Relaxed structures: VNbO4

Biaxial strain was applied to VNbO4 in the (100) plane. Positive strain is tensile. Indices refer to the conventional cell of the ordered crystal (Cmmm). On the tetragonal axes of the simpler crystal in which V and Nb aren't told apart, (100) is of the type {110}. The atoms and the rest of the lattice relaxed, so that the only stress is the imposed one.

VNbO4 (Cmmm), -0.5% biaxial strain in the (100) plane, spin-polarized, relaxed in PBE (VASP):
{"group": "Cmmm", "cell": {"a": 6.635, "b": 6.698, "c": 2.986}, "sites": [["Nb", "2c", 0, 0.5, 0.5], ["O", "4h", 0.1976, 0, 0.5], ["O", "4i", 0, 0.2993, 0], ["V", "2a", 0, 0, 0]]}

VNbO4 (Cmmm), +0.5% biaxial strain in the (100) plane, spin-polarized, relaxed in PBE (VASP):
{"group": "Cmmm", "cell": {"a": 6.613, "b": 6.765, "c": 3.016}, "sites": [["Nb", "2c", 0, 0.5, 0.5], ["O", "4h", 0.1969, 0, 0.5], ["O", "4i", 0, 0.3018, 0], ["V", "2a", 0, 0, 0]]}

VNbO4 (Cmmm), +1% biaxial strain in the (100) plane, other dimensions held, spin-polarized, relaxed in PBE (VASP):
{"group": "Cmmm", "cell": {"a": 6.624, "b": 6.799, "c": 3.031}, "sites": [["Nb", "2c", 0, 0.5, 0.5], ["O", "4h", 0.1968, 0, 0.5], ["O", "4i", 0, 0.3031, 0], ["V", "2a", 0, 0, 0]]}
